Relaxed structures: HfZrS2TeSe

In HfZrS2TeSe, one S atom in 8 (site 4 of 4) was replaced by Cl or Sb. All runs used one cell of 24 atoms, in which the atoms and the lattice relaxed.

HfZrS2TeSe (Pm), relaxed in PBE+D3(BJ) (VASP):
{"group": "Pm", "cell": {"a": 6.422, "b": 3.712, "c": 12.461, "beta": 92.06}, "sites": [["Hf", "1a", 0.986, 0, 0.5025], ["Hf", "1a", 0.9917, 0, 0.0012], ["S", "1a", 0.6597, 0, 0.8851], ["S", "1a", 0.66, 0, 0.384], ["S", "1b", 0.8437, 0.5, 0.1144], ["S", "1b", 0.8498, 0.5, 0.6148], ["Se", "1a", 0.3387, 0, 0.1282], ["Se", "1b", 0.1543, 0.5, 0.8727], ["Te", "1a", 0.3417, 0, 0.6495], ["Te", "1b", 0.1583, 0.5, 0.3512], ["Zr", "1b", 0.5028, 0.5, 0.9992], ["Zr", "1b", 0.5132, 0.5, 0.4972]]}

Cl substituting for S (site 4 of 4) in HfZrS2TeSe (Pm), 1 in 8, spin-polarized, relaxed in PBE+D3(BJ) (VASP):
24
Lattice="-3.6977 6.4061 0.0698 -3.6977 -6.4061 -0.0698 -3.6977 0.268 12.5312" pbc="T T T"
Hf -3.698 -6.374 -0.04
Zr -5.485 -3.214 -0.007
Zr -1.91 -3.214 -0.007
Hf -3.698 -0.047 0.061
S -5.523 1.03 1.44
S -1.872 1.03 1.44
Se -3.698 -2.146 1.647
Se -3.698 4.242 1.646
Te -5.55 -0.899 4.388
Te -5.543 5.507 4.458
S -7.395 2.296 4.826
S -3.698 2.301 4.823
Zr -5.549 -3.133 6.182
Hf -7.395 0.249 6.292
Hf -3.698 0.248 6.284
Zr -5.544 3.273 6.252
S -5.547 -5.25 7.634
S -5.546 1.156 7.704
Te -7.395 -1.99 8.101
Te -3.698 -1.975 8.092
Se -9.236 -0.783 10.938
Se -5.554 -0.783 10.938
S -7.395 -4.013 11.043
Cl -7.395 2.355 11.042

Sb substituting for S (site 4 of 4) in HfZrS2TeSe (Pm), 1 in 8, relaxed in PBE+D3(BJ) (VASP):
24
Lattice="-3.7158 6.4317 0.0607 -3.7158 -6.4317 -0.0607 -3.7158 0.2518 12.4365" pbc="T T T"
Hf -3.716 -6.416 -0.03
Hf -3.716 -0.048 0.085
Zr -5.591 3.16 0.082
Zr -1.841 3.16 0.082
S -5.563 1.004 1.455
S -1.868 1.004 1.455
Se -3.716 -2.159 1.631
Se -3.716 4.26 1.668
Te -5.578 -0.893 4.367
Te -5.57 5.538 4.428
S -7.432 2.314 4.802
S -3.716 2.305 4.787
Zr -5.567 -3.134 6.145
Zr -5.581 3.298 6.205
Hf -7.432 0.24 6.26
Hf -3.716 0.296 6.256
S -5.577 -5.252 7.605
S -5.571 1.18 7.666
Te -7.432 -1.981 8.065
Te -3.716 -2.01 8.058
Sb -7.432 2.373 10.552
Se -9.297 -0.818 10.868
Se -5.566 -0.818 10.868
S -7.432 -4.085 11.003
